Computed properties of AuCu3 (Pmmm)

The starting structure is a calculated one from the Alexandria database (agm003186027).

r2SCAN: meta-GGA DFT (our DFT code), gave the structure
PBEsol: plane-wave DFT (our DFT code), relaxed for itself

Computing times, on virtual CPUs of a shared Intel Xeon server
Method | k-points | One run
r2SCAN (our DFT code) | 15×11×8 | 1.9 min on 1 CPU
PBEsol (our DFT code) | 15×11×8 | 78 s on 1 CPU
SCAN+rVV10 (VASP) | 15×11×8 | not given
SCAN (GPAW) | 15×11×8 | not given
HSE06 (our DFT code) | 12×9×7 | 77 s on 4 CPUs
One run is the wall time to compute the 4-atom cell from scratch, at fixed geometry with those k-points, plus any analysis of its bands, orbitals and charges, which differs between methods.

The plasma energy is the unscreened one, from the bands' slopes on the Fermi surface, which was sampled on a fine grid of its own, and not on the k-mesh. It is not the plasmon's energy, which is shifted by transitions between bands. Among metals that have been measured, Drude fits to optical data mostly come within 10% of such values for simple and noble metals. They are up to about 40% lower for transition metals and their compounds, and lower still for strongly correlated ones. The mean over directions is a root mean square. Spin-orbit coupling can matter with Au: in tests on metals with 5d elements, it lowered the plasma energy by 5% typically and 17% at most. The resistivity is only the part that phonons cause in a perfect, ordered crystal, by the Boltzmann equation with harmonic phonons and no thermal expansion. In tests, half of 74 compounds measured 1.1 to 2 times r2SCAN's value, or 1.2 to 2.1 times PBEsol's, in part from their defects. A quarter measured more, carbides often several times as much, and a few about a third less than was computed. Spin-orbit coupling is left out, and can matter with Au: in tests with Ta, W, Re, Ir and Pt, leaving it out put the resistivity 4 to 36% low. The mean over directions is the inverse of the mean conductivity, and is near a polycrystal's value.

data_AuCu3
_symmetry_space_group_name_H-M 'Pmmm'
_symmetry_Int_Tables_number 47
_cell_length_a 2.7
_cell_length_b 3.565
_cell_length_c 5.43
_cell_angle_alpha 90
_cell_angle_beta 90
_cell_angle_gamma 90
loop_
_atom_site_label
_atom_site_fract_x
_atom_site_fract_y
_atom_site_fract_z
Cu1 0 0 0
Cu2 0.5 0.5 0.2272
Au1 0 0 0.5

Property | Method and value
Formation energy (eV/atom) | r2SCAN gives −0.016, PBEsol gives −0.017
Volume per atom (Å³) | r2SCAN gives 13.07, PBEsol gives 12.85
Resistivity from phonons at 300 K (mean over directions), in μΩ cm | r2SCAN gives 2.94, PBEsol gives 2.85
Drude plasma energy (mean over directions), in eV | r2SCAN gives 7.98, PBEsol gives 7.78

It has no band gap in r2SCAN. It has none in HSE06 either.

A sample of this composition has been made, with a cell that fits Fm-3m (Benisek et al., 2015).

At 0 K, r2SCAN finds no imaginary vibration in a supercell of 160 atoms.